Relaxed structures: SrZrPd2

One point defect at a time was put into SrZrPd2: Sr vacancy; Zr vacancy; Pd vacancy. The perfect cell has 32 atoms. Its lattice was held, and the atoms relaxed.

SrZrPd2 (P4/mmm), relaxed in r2SCAN+D3(BJ):
{"group": "P4/mmm", "cell": {"a": 3.418, "c": 7.393}, "sites": [["Pd", "2h", 0.5, 0.5, 0.3066], ["Sr", "1a", 0, 0, 0], ["Zr", "1b", 0, 0, 0.5]]}

A neutral Sr vacancy in SrZrPd2 (P4/mmm), 32-atom cell, relaxed in r2SCAN:
{"group": "I4/mmm", "cell": {"a": 9.732, "c": 14.909}, "sites": [["Pd", "16n", 0, 0.2464, 0.3476], ["Pd", "16n", 0, 0.259, 0.1572], ["Sr", "2b", 0, 0, 0.5], ["Sr", "4c", 0, 0.5, 0], ["Sr", "8h", 0.2157, 0.2157, 0], ["Zr", "4d", 0, 0.5, 0.25], ["Zr", "4e", 0, 0, 0.2459], ["Zr", "8f", 0.25, 0.25, 0.25]]}

A neutral Sr vacancy in SrZrPd2 (P4/mmm), 32-atom cell, relaxed in PBEsol:
{"group": "I4/mmm", "cell": {"a": 9.638, "c": 14.747}, "sites": [["Pd", "16n", 0, 0.2466, 0.3482], ["Pd", "16n", 0, 0.2585, 0.1567], ["Sr", "2b", 0, 0, 0.5], ["Sr", "4c", 0, 0.5, 0], ["Sr", "8h", 0.2163, 0.2163, 0], ["Zr", "4d", 0, 0.5, 0.25], ["Zr", "4e", 0, 0, 0.2462], ["Zr", "8f", 0.25, 0.25, 0.25]]}

A neutral Sr vacancy in SrZrPd2 (P4/mmm), 32-atom cell, relaxed in r2SCAN+D3(BJ):
{"group": "I4/mmm", "cell": {"a": 9.668, "c": 14.786}, "sites": [["Pd", "16n", 0, 0.2466, 0.349], ["Pd", "16n", 0, 0.2582, 0.1564], ["Sr", "2b", 0, 0, 0.5], ["Sr", "4c", 0, 0.5, 0], ["Sr", "8h", 0.2168, 0.2168, 0], ["Zr", "4d", 0, 0.5, 0.25], ["Zr", "4e", 0, 0, 0.246], ["Zr", "8f", 0.25, 0.25, 0.25]]}

A neutral Zr vacancy in SrZrPd2 (P4/mmm), 32-atom cell, relaxed in r2SCAN:
{"group": "I4/mmm", "cell": {"a": 9.732, "c": 14.909}, "sites": [["Pd", "16n", 0, 0.2435, 0.4038], ["Pd", "16n", 0, 0.2692, 0.0977], ["Sr", "4d", 0, 0.5, 0.25], ["Sr", "4e", 0, 0, 0.2167], ["Sr", "8f", 0.25, 0.25, 0.25], ["Zr", "2b", 0, 0, 0.5], ["Zr", "4c", 0, 0.5, 0], ["Zr", "8h", 0.2465, 0.2465, 0]]}

A neutral Zr vacancy in SrZrPd2 (P4/mmm), 32-atom cell, relaxed in PBEsol:
{"group": "I4/mmm", "cell": {"a": 9.638, "c": 14.747}, "sites": [["Pd", "16n", 0, 0.2443, 0.4034], ["Pd", "16n", 0, 0.2665, 0.0982], ["Sr", "4d", 0, 0.5, 0.25], ["Sr", "4e", 0, 0, 0.2242], ["Sr", "8f", 0.25, 0.25, 0.25], ["Zr", "2b", 0, 0, 0.5], ["Zr", "4c", 0, 0.5, 0], ["Zr", "8h", 0.246, 0.246, 0]]}

A neutral Zr vacancy in SrZrPd2 (P4/mmm), 32-atom cell, relaxed in r2SCAN+D3(BJ):
{"group": "I4/mmm", "cell": {"a": 9.668, "c": 14.786}, "sites": [["Pd", "16n", 0, 0.2437, 0.4028], ["Pd", "16n", 0, 0.2654, 0.0985], ["Sr", "4d", 0, 0.5, 0.25], ["Sr", "4e", 0, 0, 0.2246], ["Sr", "8f", 0.25, 0.25, 0.25], ["Zr", "2b", 0, 0, 0.5], ["Zr", "4c", 0, 0.5, 0], ["Zr", "8h", 0.246, 0.246, 0]]}

A neutral Pd vacancy in SrZrPd2 (P4/mmm), 32-atom cell, relaxed in r2SCAN:
{"group": "I4mm", "cell": {"a": 9.732, "c": 14.909}, "sites": [["Pd", "2a", 0, 0, 0.3345], ["Pd", "2a", 0, 0, 0.6565], ["Pd", "2a", 0, 0, 0.8503], ["Pd", "4b", 0, 0.5, 0.1542], ["Pd", "4b", 0, 0.5, 0.3453], ["Pd", "8c", 0.2487, 0.2487, 0.6548], ["Pd", "8c", 0.2494, 0.2494, 0.846], ["Sr", "8d", 0, 0.2493, 0.5001], ["Sr", "8d", 0, 0.2524, 0.0001], ["Zr", "8d", 0, 0.25, 0.2489], ["Zr", "8d", 0, 0.2501, 0.7515]]}

A neutral Pd vacancy in SrZrPd2 (P4/mmm), 32-atom cell, relaxed in PBEsol:
{"group": "I4mm", "cell": {"a": 9.638, "c": 14.747}, "sites": [["Pd", "2a", 0, 0, 0.3361], ["Pd", "2a", 0, 0, 0.6557], ["Pd", "2a", 0, 0, 0.8504], ["Pd", "4b", 0, 0.5, 0.1536], ["Pd", "4b", 0, 0.5, 0.3456], ["Pd", "8c", 0.2481, 0.2481, 0.6543], ["Pd", "8c", 0.2496, 0.2496, 0.8466], ["Sr", "8d", 0, 0.2494, 0.4999], ["Sr", "8d", 0, 0.2521, 0.0004], ["Zr", "8d", 0, 0.2497, 0.2488], ["Zr", "8d", 0, 0.2502, 0.7515]]}

A neutral Pd vacancy in SrZrPd2 (P4/mmm), 32-atom cell, relaxed in r2SCAN+D3(BJ):
{"group": "I4mm", "cell": {"a": 9.668, "c": 14.786}, "sites": [["Pd", "2a", 0, 0, 0.3359], ["Pd", "2a", 0, 0, 0.6555], ["Pd", "2a", 0, 0, 0.8513], ["Pd", "4b", 0, 0.5, 0.1531], ["Pd", "4b", 0, 0.5, 0.3462], ["Pd", "8c", 0.2485, 0.2485, 0.6537], ["Pd", "8c", 0.2495, 0.2495, 0.847], ["Sr", "8d", 0, 0.2494, 0.4999], ["Sr", "8d", 0, 0.2518, 0.0006], ["Zr", "8d", 0, 0.2493, 0.2485], ["Zr", "8d", 0, 0.2502, 0.7516]]}
